Li2AgGe (F-43m)

This crystal was built from Li2AuGe (F-43m) by replacing Au by Ag.

Method
The geometry is from PBEsol (VASP, 520 eV cutoff) under symmetry constraints. Values from the machine-learned potential PET-OMAD-S and LDA (ABINIT) follow a separate relaxation.

Computing times, on virtual CPUs of a shared Intel Xeon server
Method | k-points | One run
PBEsol (VASP) | 11×11×11 | not given
LDA (ABINIT) | 11×11×11 | 2.3 min on 2 CPUs
MS2 (GPAW) | 11×11×11 | not given
PET-OMAD-S | n/a | under 1 s on 1 CPU
One run is the wall time to compute the 4-atom cell from scratch, at fixed geometry with those k-points, plus any analysis of its bands, orbitals and charges, which differs between methods.

The thermal expansion is from quasi-harmonic theory to first order, for the perfect crystal. Against 85 measured crystals, PBEsol's mean coefficient was typically 8% off in insulators and 12% in metals, mostly too low, and one time in ten a quarter off or more. The phonons were computed in supercells, with k-meshes of their own and a smearing of 0.3 eV. The learned potential's expansion is only a rough guide: typically 10% off PBEsol's, and at times a third or more. A metal's electrons add a small part, which the learned potential leaves out. The heat capacity is that of harmonic phonons and any free electrons at the static lattice, with the work of expansion. Against 97 measured crystals, PBEsol's heat capacity was typically 1.5% off, and one time in ten 5% or more.

Structure
The crystal is cubic (F-43m). Its primitive cell in extended XYZ format, in Å:
4
Lattice="0 3.0906 3.0906 3.0906 0 3.0906 3.0906 3.0906 0" pbc="T T T"
Li 1.545 1.545 1.545
Li 3.091 3.091 3.091
Ge 0 0 0
Ag 4.636 4.636 4.636

Properties
Method | Formation energy (eV/atom) | Volume per atom (Å³) | Mean linear thermal expansion coefficient at 300 K (10⁻⁶/K) | Heat capacity at constant pressure at 300 K (J/(K·mol of atoms))
PBEsol | −0.345 | 14.76 | 22.7 | 23.3
PET-OMAD-S | −0.343 | 14.74 | 23.7 | 23.2
LDA | −0.385 | 14.12 | n/a | n/a

It has no band gap in PBEsol.

Stability
At 0 K, PBEsol finds no imaginary vibration at the zone centre.